Relaxed structures: Sr3STe2

In Sr3STe2, every Sr atom was replaced by Ca or Ba. Each began in the structure of Sr3STe2, and the atoms and the lattice relaxed within its symmetry.

Sr3STe2 (I4/mmm), relaxed in rev-vdW-DF2 (VASP):
{"group": "I4/mmm", "cell": {"a": 4.584, "c": 19.279}, "sites": [["S", "2b", 0, 0, 0.5], ["Sr", "2a", 0, 0, 0], ["Sr", "4e", 0, 0, 0.3436], ["Te", "4e", 0, 0, 0.1683]]}

Sr3STe2 (I4/mmm), relaxed in SCAN+rVV10 (VASP):
{"group": "I4/mmm", "cell": {"a": 4.598, "c": 19.335}, "sites": [["S", "2b", 0, 0, 0.5], ["Sr", "2a", 0, 0, 0], ["Sr", "4e", 0, 0, 0.3436], ["Te", "4e", 0, 0, 0.1679]]}

Sr3STe2 (I4/mmm), relaxed in LDA (SIESTA):
{"group": "I4/mmm", "cell": {"a": 4.506, "c": 18.953}, "sites": [["S", "2b", 0, 0, 0.5], ["Sr", "2a", 0, 0, 0], ["Sr", "4e", 0, 0, 0.3437], ["Te", "4e", 0, 0, 0.1686]]}

Ca3STe2 (I4/mmm), relaxed in rev-vdW-DF2 (VASP):
{"group": "I4/mmm", "cell": {"a": 4.349, "c": 18.281}, "sites": [["Ca", "2a", 0, 0, 0], ["Ca", "4e", 0, 0, 0.3456], ["S", "2b", 0, 0, 0.5], ["Te", "4e", 0, 0, 0.1682]]}

Ca3STe2 (I4/mmm), relaxed in SCAN+rVV10 (VASP):
{"group": "I4/mmm", "cell": {"a": 4.372, "c": 18.368}, "sites": [["Ca", "2a", 0, 0, 0], ["Ca", "4e", 0, 0, 0.3453], ["S", "2b", 0, 0, 0.5], ["Te", "4e", 0, 0, 0.1679]]}

Ca3STe2 (I4/mmm), relaxed in LDA (SIESTA):
{"group": "I4/mmm", "cell": {"a": 4.279, "c": 17.993}, "sites": [["Ca", "2a", 0, 0, 0], ["Ca", "4e", 0, 0, 0.3459], ["S", "2b", 0, 0, 0.5], ["Te", "4e", 0, 0, 0.1686]]}

Ba3STe2 (I4/mmm), relaxed in SCAN+rVV10 (VASP):
{"group": "I4/mmm", "cell": {"a": 4.846, "c": 20.376}, "sites": [["Ba", "2a", 0, 0, 0], ["Ba", "4e", 0, 0, 0.3421], ["S", "2b", 0, 0, 0.5], ["Te", "4e", 0, 0, 0.1681]]}

Ba3STe2 (I4/mmm), relaxed in LDA (SIESTA):
{"group": "I4/mmm", "cell": {"a": 4.746, "c": 19.987}, "sites": [["Ba", "2a", 0, 0, 0], ["Ba", "4e", 0, 0, 0.3422], ["S", "2b", 0, 0, 0.5], ["Te", "4e", 0, 0, 0.1689]]}

Ca3STe2 (I4/mmm), held on the lattice of Sr3STe2, relaxed in PBEsol (Quantum ESPRESSO):
{"group": "I4/mmm", "cell": {"a": 4.55, "c": 19.127}, "sites": [["Ca", "2a", 0, 0, 0], ["Ca", "4e", 0, 0, 0.3499], ["S", "2b", 0, 0, 0.5], ["Te", "4e", 0, 0, 0.1644]]}

Ca3STe2 (I4/mmm), held on the lattice of Sr3STe2, relaxed in SCAN+rVV10 (VASP):
{"group": "I4/mmm", "cell": {"a": 4.598, "c": 19.334}, "sites": [["Ca", "2a", 0, 0, 0], ["Ca", "4e", 0, 0, 0.3497], ["S", "2b", 0, 0, 0.5], ["Te", "4e", 0, 0, 0.164]]}

Ca3STe2 (I4/mmm), held on the lattice of Sr3STe2, relaxed in LDA (SIESTA):
{"group": "I4/mmm", "cell": {"a": 4.506, "c": 18.953}, "sites": [["Ca", "2a", 0, 0, 0], ["Ca", "4e", 0, 0, 0.349], ["S", "2b", 0, 0, 0.5], ["Te", "4e", 0, 0, 0.1652]]}
